Relaxed structures: Cs2IrCl2Br4

In Cs2IrCl2Br4, every Cs atom was replaced by K or Rb. Each began in the structure of Cs2IrCl2Br4, and the atoms and the lattice relaxed within its symmetry.

K2IrCl2Br4 (I4/mmm), spin-polarized, relaxed in PBEsol (VASP):
{"group": "I4/mmm", "cell": {"a": 7.116, "c": 9.891}, "sites": [["Br", "8h", 0.2448, 0.2448, 0], ["Cl", "4e", 0, 0, 0.2346], ["Ir", "2a", 0, 0, 0], ["K", "4d", 0, 0.5, 0.25]]}

Rb2IrCl2Br4 (I4/mmm), spin-polarized, relaxed in PBEsol (VASP):
{"group": "I4/mmm", "cell": {"a": 7.146, "c": 10.259}, "sites": [["Br", "8h", 0.244, 0.244, 0], ["Cl", "4e", 0, 0, 0.2268], ["Ir", "2a", 0, 0, 0], ["Rb", "4d", 0, 0.5, 0.25]]}

Rb2IrCl2Br4 (I4/mmm), held on the lattice of Cs2IrCl2Br4, spin-polarized, relaxed in r2SCAN (VASP):
{"group": "I4/mmm", "cell": {"a": 7.356, "c": 10.983}, "sites": [["Br", "8h", 0.2388, 0.2388, 0], ["Cl", "4e", 0, 0, 0.2147], ["Ir", "2a", 0, 0, 0], ["Rb", "4d", 0, 0.5, 0.25]]}

Rb2IrCl2Br4 (I4/mmm), held on the lattice of Cs2IrCl2Br4, spin-polarized, relaxed in PBEsol (VASP):
{"group": "I4/mmm", "cell": {"a": 7.257, "c": 10.731}, "sites": [["Br", "8h", 0.2407, 0.2407, 0], ["Cl", "4e", 0, 0, 0.2173], ["Ir", "2a", 0, 0, 0], ["Rb", "4d", 0, 0.5, 0.25]]}
